Crystal record: ScIn2S4 (R-3m)

This crystal was modelled from ScIn2Se4 (R-3m) by replacing Se by S.

Method
The geometry is from r2SCAN+D3(BJ) (VASP, 450 eV cutoff) under symmetry constraints. Values from rev-vdW-DF2 (VASP) follow a separate relaxation.

Computing times, on virtual CPUs of a shared Intel Xeon server
Method | k-points | One run
r2SCAN+D3(BJ) (VASP) | 10×10×10 | 3 min on 4 CPUs
rev-vdW-DF2 (VASP) | 10×10×10 | 2.8 min on 2 CPUs
MGGAC (VASP) | 10×10×10 | 4.3 min on 2 CPUs
One run is the wall time to compute the 7-atom cell from scratch, at fixed geometry with those k-points, plus any analysis of its bands, orbitals and charges, which differs between methods.

The formation energy's elemental references include the S8 molecule. The density of states is a broadened average over interpolated bands, and can be 20% or more from the value at the Fermi level itself.

Structure
data_ScIn2S4
_symmetry_space_group_name_H-M 'R-3m'
_symmetry_Int_Tables_number 166
_cell_length_a 3.876
_cell_length_b 3.876
_cell_length_c 38.778
_cell_angle_alpha 90
_cell_angle_beta 90
_cell_angle_gamma 120
loop_
_atom_site_label
_atom_site_fract_x
_atom_site_fract_y
_atom_site_fract_z
Sc1 0 0 0
S1 0 0 0.1284
S2 0 0 0.298
In1 0 0 0.2339

Properties
Property | Method and value
Formation energy (eV/atom) | r2SCAN+D3(BJ) gives −1.196, rev-vdW-DF2 gives −1.052
Volume per atom (Å³) | r2SCAN+D3(BJ) gives 24.02, rev-vdW-DF2 gives 24.24
Density of states at E_F (states/eV per atom) | r2SCAN+D3(BJ) gives 0.45, rev-vdW-DF2 gives 0.50

It has no band gap in r2SCAN+D3(BJ), and the states at the Fermi level are mainly Sc d, In s and S p.